Computed properties of MgNi2O4 (Fd-3m)

This crystal was modelled from ZnNi2O4 (Fd-3m) by replacing Zn by Mg.

The geometry is from PBE (VASP, 520 eV cutoff) under symmetry constraints. Single-point runs followed with r2SCAN+rVV10 (VASP) and LDA (Quantum ESPRESSO). Values from the machine-learned potential MACE-MPA-0 follow a separate relaxation.

Computing times, on virtual CPUs of a shared server
Method | k-points | One run
PBE (VASP) | 7×7×7 | not given
LDA (Quantum ESPRESSO) | 7×7×7 | 3.6 min on 6 CPUs
r2SCAN+rVV10 (VASP) | 7×7×7 | not given
MACE-MPA-0 | n/a | under 1 s on 1 CPU
One run is the wall time to compute the 14-atom cell from scratch, at fixed geometry with those k-points, plus any analysis of its bands, orbitals and charges, which differs between methods.

A machine-learned potential finds that this structure, once disturbed, distorts and gains at least 22 meV per atom. The density of states is a broadened average over interpolated bands, and can be 20% or more from the value at the Fermi level itself. PBE often misses the gap of magnetic compounds like this one. Bulk MgNi2O4 was computed with parallel spins. At its relaxed geometry under PBE, one antiparallel start ends about 40 meV per magnetic atom higher, and no other order was tried.

Property | Method and value
Formation energy (eV/atom) | PBE gives −1.329
Spin moment per atom (μB) | PBE gives 0.29, r2SCAN+rVV10 gives 0.29, LDA gives 0.28
Volume per atom (Å³) | PBE gives 10.17, MACE-MPA-0 gives 10.37
Density of states within 0.4 eV of E_F (states/eV per atom) | PBE gives 0.52, r2SCAN+rVV10 gives 0.44, LDA gives 0.60

It has no band gap in PBE, and the states at the Fermi level are mainly Ni d and O p.

At 0 K, MACE-MPA-0 finds it unstable, with imaginary vibration at the zone centre (down to 114i cm⁻¹).

{"space_group": "Fd-3m (No. 227, origin choice 1)", "abc_angstrom": [8.29, 8.29, 8.29], "angles": [90, 90, 90], "sites": [["O", "32e", 0.1384, 0.1384, 0.3616], ["Ni", "16c", 0.125, 0.125, 0.125], ["Mg", "8b", 0, 0, 0.5]]}